Relaxed structures: InAl5N3P3

In InAl5N3P3, one P atom in 12 (next to 3 Al and 1 In) was replaced by Ge or Sb. All runs used one cell of 48 atoms, in which the atoms and the lattice relaxed.

InAl5N3P3 (P3m1), relaxed in r2SCAN+SOC:
{"group": "P3m1", "cell": {"a": 3.54, "c": 17.263}, "sites": [["Al", "1b", "1/3", "2/3", 0.3531], ["Al", "1b", "1/3", "2/3", 0.6151], ["Al", "1c", "2/3", "1/3", 0.2239], ["Al", "1c", "2/3", "1/3", 0.4819], ["Al", "1c", "2/3", "1/3", 0.8092], ["In", "1b", "1/3", "2/3", 0.0103], ["N", "1b", "1/3", "2/3", 0.2453], ["N", "1b", "1/3", "2/3", 0.5054], ["N", "1c", "2/3", "1/3", 0.3742], ["P", "1b", "1/3", "2/3", 0.8647], ["P", "1c", "2/3", "1/3", 0.0849], ["P", "1c", "2/3", "1/3", 0.672]]}

InAl5N3P3 (P3m1), relaxed in HSE12+SOC:
{"group": "P3m1", "cell": {"a": 3.529, "c": 17.258}, "sites": [["Al", "1b", "1/3", "2/3", 0.3521], ["Al", "1b", "1/3", "2/3", 0.6157], ["Al", "1c", "2/3", "1/3", 0.222], ["Al", "1c", "2/3", "1/3", 0.4819], ["Al", "1c", "2/3", "1/3", 0.8097], ["In", "1b", "1/3", "2/3", 0.0106], ["N", "1b", "1/3", "2/3", 0.2448], ["N", "1b", "1/3", "2/3", 0.5064], ["N", "1c", "2/3", "1/3", 0.3747], ["P", "1b", "1/3", "2/3", 0.8653], ["P", "1c", "2/3", "1/3", 0.0841], ["P", "1c", "2/3", "1/3", 0.6726]]}

Ge substituting for P (next to 3 Al and 1 In) in InAl5N3P3 (P3m1), 1 in 12, relaxed in r2SCAN:
{"group": "P3m1", "cell": {"a": 7.066, "c": 17.377}, "sites": [["Al", "1a", 0, 0, 0.3846], ["Al", "1a", 0, 0, 0.6472], ["Al", "1c", "2/3", "1/3", 0.1893], ["Al", "1c", "2/3", "1/3", 0.518], ["Al", "1c", "2/3", "1/3", 0.7777], ["Al", "3d", 0.1656, 0.3311, 0.1931], ["Al", "3d", 0.1665, 0.333, 0.5178], ["Al", "3d", 0.1671, 0.3343, 0.7764], ["Al", "3d", 0.5006, 0.0012, 0.6469], ["Al", "3d", 0.5007, 0.0013, 0.3849], ["Ge", "1a", 0, 0, 0.129], ["In", "1a", 0, 0, 0.9855], ["In", "3d", 0.0018, 0.5009, 0.9921], ["N", "1a", 0, 0, 0.494], ["N", "1a", 0, 0, 0.7544], ["N", "1c", "2/3", "1/3", 0.6248], ["N", "3d", 0.1666, 0.3333, 0.6249], ["N", "3d", 0.5006, 0.0012, 0.4942], ["N", "3d", 0.5006, 0.0013, 0.7541], ["P", "1c", "2/3", "1/3", 0.327], ["P", "1c", "2/3", "1/3", 0.9172], ["P", "3d", 0.0033, 0.5017, 0.1366], ["P", "3d", 0.1671, 0.3342, 0.3294], ["P", "3d", 0.1693, 0.3386, 0.9134]]}

Ge substituting for P (next to 3 Al and 1 In) in InAl5N3P3 (P3m1), 1 in 12, relaxed in PBEsol:
{"group": "P3m1", "cell": {"a": 7.045, "c": 17.344}, "sites": [["Al", "1a", 0, 0, 0.3876], ["Al", "1a", 0, 0, 0.646], ["Al", "1c", "2/3", "1/3", 0.1902], ["Al", "1c", "2/3", "1/3", 0.518], ["Al", "1c", "2/3", "1/3", 0.775], ["Al", "3d", 0.1616, 0.3232, 0.1942], ["Al", "3d", 0.1667, 0.3335, 0.5186], ["Al", "3d", 0.1673, 0.3347, 0.7728], ["Al", "3d", 0.5008, 0.0015, 0.3868], ["Al", "3d", 0.501, 0.002, 0.6456], ["Ge", "1a", 0, 0, 0.1215], ["In", "1a", 0, 0, 0.977], ["In", "3d", 0, 0.5, 0.9937], ["N", "1a", 0, 0, 0.4973], ["N", "1a", 0, 0, 0.7542], ["N", "1c", "2/3", "1/3", 0.6256], ["N", "3d", 0.1667, 0.3334, 0.6266], ["N", "3d", 0.5001, 0.0003, 0.4966], ["N", "3d", 0.5012, 0.0023, 0.7534], ["P", "1c", "2/3", "1/3", 0.3279], ["P", "1c", "2/3", "1/3", 0.9166], ["P", "3d", 0.0057, 0.5028, 0.1377], ["P", "3d", 0.1667, 0.3333, 0.3304], ["P", "3d", 0.1746, 0.3492, 0.9112]]}

Ge substituting for P (next to 3 Al and 1 In) in InAl5N3P3 (P3m1), 1 in 12, relaxed in r2SCAN+SOC:
{"group": "P3m1", "cell": {"a": 7.065, "c": 17.376}, "sites": [["Al", "1a", 0, 0, 0.3846], ["Al", "1a", 0, 0, 0.6472], ["Al", "1c", "2/3", "1/3", 0.1893], ["Al", "1c", "2/3", "1/3", 0.518], ["Al", "1c", "2/3", "1/3", 0.7777], ["Al", "3d", 0.1656, 0.3311, 0.1931], ["Al", "3d", 0.1665, 0.333, 0.5179], ["Al", "3d", 0.1671, 0.3343, 0.7764], ["Al", "3d", 0.5006, 0.0012, 0.6469], ["Al", "3d", 0.5007, 0.0013, 0.3849], ["Ge", "1a", 0, 0, 0.1289], ["In", "1a", 0, 0, 0.9854], ["In", "3d", 0.0018, 0.5009, 0.9921], ["N", "1a", 0, 0, 0.494], ["N", "1a", 0, 0, 0.7545], ["N", "1c", "2/3", "1/3", 0.6248], ["N", "3d", 0.1666, 0.3333, 0.625], ["N", "3d", 0.5006, 0.0011, 0.4942], ["N", "3d", 0.5006, 0.0013, 0.7541], ["P", "1c", "2/3", "1/3", 0.327], ["P", "1c", "2/3", "1/3", 0.9172], ["P", "3d", 0.0034, 0.5017, 0.1365], ["P", "3d", 0.1671, 0.3342, 0.3294], ["P", "3d", 0.1693, 0.3387, 0.9134]]}

Ge substituting for P (next to 3 Al and 1 In) in InAl5N3P3 (P3m1), 1 in 12, relaxed in HSE12+SOC:
{"group": "P3m1", "cell": {"a": 7.041, "c": 17.345}, "sites": [["Al", "1a", 0, 0, 0.3847], ["Al", "1a", 0, 0, 0.6477], ["Al", "1c", "2/3", "1/3", 0.1888], ["Al", "1c", "2/3", "1/3", 0.518], ["Al", "1c", "2/3", "1/3", 0.7785], ["Al", "3d", 0.1641, 0.3282, 0.1928], ["Al", "3d", 0.1665, 0.333, 0.518], ["Al", "3d", 0.1673, 0.3346, 0.777], ["Al", "3d", 0.5007, 0.0013, 0.6473], ["Al", "3d", 0.5007, 0.0014, 0.3847], ["Ge", "1a", 0, 0, 0.1265], ["In", "1a", 0, 0, 0.9828], ["In", "3d", 0.0012, 0.5006, 0.9927], ["N", "1a", 0, 0, 0.4939], ["N", "1a", 0, 0, 0.7546], ["N", "1c", "2/3", "1/3", 0.6245], ["N", "3d", 0.1666, 0.3333, 0.6248], ["N", "3d", 0.5005, 0.001, 0.4939], ["N", "3d", 0.5008, 0.0015, 0.7542], ["P", "1c", "2/3", "1/3", 0.3269], ["P", "1c", "2/3", "1/3", 0.9179], ["P", "3d", 0.0044, 0.5022, 0.1369], ["P", "3d", 0.167, 0.334, 0.3293], ["P", "3d", 0.1708, 0.3416, 0.9136]]}

Ge substituting for P (next to 3 Al and 1 In) in InAl5N3P3 (P3m1), 1 in 12, relaxed in HSE06:
{"group": "P3m1", "cell": {"a": 7.053, "c": 17.372}, "sites": [["Al", "1a", 0, 0, 0.3848], ["Al", "1a", 0, 0, 0.6475], ["Al", "1c", "2/3", "1/3", 0.189], ["Al", "1c", "2/3", "1/3", 0.518], ["Al", "1c", "2/3", "1/3", 0.7783], ["Al", "3d", 0.1639, 0.3278, 0.1929], ["Al", "3d", 0.1665, 0.333, 0.5179], ["Al", "3d", 0.1673, 0.3346, 0.7768], ["Al", "3d", 0.5007, 0.0013, 0.3848], ["Al", "3d", 0.5007, 0.0014, 0.6472], ["Ge", "1a", 0, 0, 0.1262], ["In", "1a", 0, 0, 0.9824], ["In", "3d", 0.0011, 0.5006, 0.9929], ["N", "1a", 0, 0, 0.494], ["N", "1a", 0, 0, 0.7546], ["N", "1c", "2/3", "1/3", 0.6245], ["N", "3d", 0.1666, 0.3333, 0.6248], ["N", "3d", 0.5005, 0.001, 0.494], ["N", "3d", 0.5008, 0.0016, 0.7541], ["P", "1c", "2/3", "1/3", 0.3269], ["P", "1c", "2/3", "1/3", 0.9178], ["P", "3d", 0.0045, 0.5022, 0.1371], ["P", "3d", 0.167, 0.3339, 0.3294], ["P", "3d", 0.1711, 0.3421, 0.9134]]}

Sb substituting for P (next to 3 Al and 1 In) in InAl5N3P3 (P3m1), 1 in 12, relaxed in r2SCAN:
{"group": "P3m1", "cell": {"a": 7.215, "c": 16.8}, "sites": [["Al", "1a", 0, 0, 0.3931], ["Al", "1a", 0, 0, 0.6468], ["Al", "1c", "2/3", "1/3", 0.1958], ["Al", "1c", "2/3", "1/3", 0.5175], ["Al", "1c", "2/3", "1/3", 0.7672], ["Al", "3d", 0.0037, 0.5019, 0.3928], ["Al", "3d", 0.1584, 0.3168, 0.1936], ["Al", "3d", 0.1649, 0.3298, 0.5227], ["Al", "3d", 0.1728, 0.3457, 0.7627], ["Al", "3d", 0.5041, 0.0082, 0.6397], ["In", "1a", 0, 0, 0.9163], ["In", "3d", 0.5034, 0.0067, 0.9953], ["N", "1a", 0, 0, 0.5051], ["N", "1a", 0, 0, 0.7572], ["N", "1c", "2/3", "1/3", 0.6266], ["N", "3d", 0.0037, 0.5018, 0.506], ["N", "3d", 0.164, 0.328, 0.632], ["N", "3d", 0.5024, 0.0048, 0.7492], ["P", "1c", "2/3", "1/3", 0.3408], ["P", "1c", "2/3", "1/3", 0.9168], ["P", "3d", 0.004, 0.502, 0.1465], ["P", "3d", 0.1657, 0.3314, 0.3373], ["P", "3d", 0.1887, 0.3773, 0.9082], ["Sb", "1a", 0, 0, 0.0989]]}

Sb substituting for P (next to 3 Al and 1 In) in InAl5N3P3 (P3m1), 1 in 12, relaxed in PBEsol:
{"group": "P3m1", "cell": {"a": 7.147, "c": 16.838}, "sites": [["Al", "1a", 0, 0, 0.3952], ["Al", "1a", 0, 0, 0.6458], ["Al", "1c", "2/3", "1/3", 0.1966], ["Al", "1c", "2/3", "1/3", 0.5169], ["Al", "1c", "2/3", "1/3", 0.7675], ["Al", "3d", 0.0053, 0.5027, 0.3929], ["Al", "3d", 0.1495, 0.2991, 0.1932], ["Al", "3d", 0.1656, 0.3312, 0.5223], ["Al", "3d", 0.1741, 0.3481, 0.7623], ["Al", "3d", 0.504, 0.008, 0.6396], ["In", "1a", 0, 0, 0.9049], ["In", "3d", 0.5045, 0.0091, 0.9995], ["N", "1a", 0, 0, 0.5074], ["N", "1a", 0, 0, 0.7579], ["N", "1c", "2/3", "1/3", 0.627], ["N", "3d", 0.0036, 0.5018, 0.5066], ["N", "3d", 0.1647, 0.3294, 0.6328], ["N", "3d", 0.5026, 0.0052, 0.7499], ["P", "1c", "2/3", "1/3", 0.3407], ["P", "1c", "2/3", "1/3", 0.9175], ["P", "3d", 0.0084, 0.5042, 0.1487], ["P", "3d", 0.1647, 0.3293, 0.3363], ["P", "3d", 0.1936, 0.3872, 0.9083], ["Sb", "1a", 0, 0, 0.0856]]}

Sb substituting for P (next to 3 Al and 1 In) in InAl5N3P3 (P3m1), 1 in 12, relaxed in r2SCAN+SOC:
{"group": "P3m1", "cell": {"a": 7.208, "c": 16.826}, "sites": [["Al", "1a", 0, 0, 0.3932], ["Al", "1a", 0, 0, 0.6465], ["Al", "1c", "2/3", "1/3", 0.1956], ["Al", "1c", "2/3", "1/3", 0.5171], ["Al", "1c", "2/3", "1/3", 0.7685], ["Al", "3d", 0.0039, 0.5019, 0.3925], ["Al", "3d", 0.1585, 0.3169, 0.1938], ["Al", "3d", 0.1654, 0.3307, 0.5227], ["Al", "3d", 0.1723, 0.3447, 0.7628], ["Al", "3d", 0.5044, 0.0087, 0.64], ["In", "1a", 0, 0, 0.918], ["In", "3d", 0.5031, 0.0061, 0.9953], ["N", "1a", 0, 0, 0.5051], ["N", "1a", 0, 0, 0.7569], ["N", "1c", "2/3", "1/3", 0.6259], ["N", "3d", 0.0042, 0.5021, 0.5055], ["N", "3d", 0.1642, 0.3285, 0.632], ["N", "3d", 0.5027, 0.0055, 0.7494], ["P", "1c", "2/3", "1/3", 0.3405], ["P", "1c", "2/3", "1/3", 0.9173], ["P", "3d", 0.0041, 0.5021, 0.1462], ["P", "3d", 0.1656, 0.3311, 0.337], ["P", "3d", 0.1886, 0.3772, 0.9081], ["Sb", "1a", 0, 0, 0.0992]]}

Sb substituting for P (next to 3 Al and 1 In) in InAl5N3P3 (P3m1), 1 in 12, relaxed in HSE12+SOC:
{"group": "P3m1", "cell": {"a": 7.1, "c": 17.275}, "sites": [["Al", "1a", 0, 0, 0.3881], ["Al", "1a", 0, 0, 0.648], ["Al", "1c", "2/3", "1/3", 0.1929], ["Al", "1c", "2/3", "1/3", 0.5179], ["Al", "1c", "2/3", "1/3", 0.7772], ["Al", "3d", 0.0003, 0.5001, 0.387], ["Al", "3d", 0.1652, 0.3304, 0.1945], ["Al", "3d", 0.1666, 0.3332, 0.52], ["Al", "3d", 0.1689, 0.3378, 0.7735], ["Al", "3d", 0.502, 0.004, 0.6462], ["In", "1a", 0, 0, 0.9506], ["In", "3d", 0.5014, 0.0027, 0.9947], ["N", "1a", 0, 0, 0.497], ["N", "1a", 0, 0, 0.7553], ["N", "1c", "2/3", "1/3", 0.6244], ["N", "3d", 0.0011, 0.5005, 0.4964], ["N", "3d", 0.1663, 0.3326, 0.627], ["N", "3d", 0.5021, 0.0042, 0.7531], ["P", "1c", "2/3", "1/3", 0.3311], ["P", "1c", "2/3", "1/3", 0.9195], ["P", "3d", 0.003, 0.5015, 0.1409], ["P", "3d", 0.166, 0.3321, 0.3314], ["P", "3d", 0.1829, 0.3658, 0.9111], ["Sb", "1a", 0, 0, 0.1105]]}

Sb substituting for P (next to 3 Al and 1 In) in InAl5N3P3 (P3m1), 1 in 12, relaxed in HSE06:
{"group": "P3m1", "cell": {"a": 7.116, "c": 17.238}, "sites": [["Al", "1a", 0, 0, 0.3897], ["Al", "1a", 0, 0, 0.6471], ["Al", "1c", "2/3", "1/3", 0.1937], ["Al", "1c", "2/3", "1/3", 0.5179], ["Al", "1c", "2/3", "1/3", 0.7752], ["Al", "3d", 0.0008, 0.5004, 0.3882], ["Al", "3d", 0.1633, 0.3265, 0.1948], ["Al", "3d", 0.1667, 0.3334, 0.5206], ["Al", "3d", 0.1691, 0.3382, 0.7707], ["Al", "3d", 0.5024, 0.0049, 0.645], ["In", "1a", 0, 0, 0.9452], ["In", "3d", 0.5017, 0.0033, 0.9954], ["N", "1a", 0, 0, 0.4991], ["N", "1a", 0, 0, 0.755], ["N", "1c", "2/3", "1/3", 0.6247], ["N", "3d", 0.0017, 0.5009, 0.4981], ["N", "3d", 0.1662, 0.3324, 0.6281], ["N", "3d", 0.5024, 0.0048, 0.7523], ["P", "1c", "2/3", "1/3", 0.3326], ["P", "1c", "2/3", "1/3", 0.9191], ["P", "3d", 0.0035, 0.5018, 0.1421], ["P", "3d", 0.1657, 0.3315, 0.3324], ["P", "3d", 0.1849, 0.3699, 0.9099], ["Sb", "1a", 0, 0, 0.1075]]}
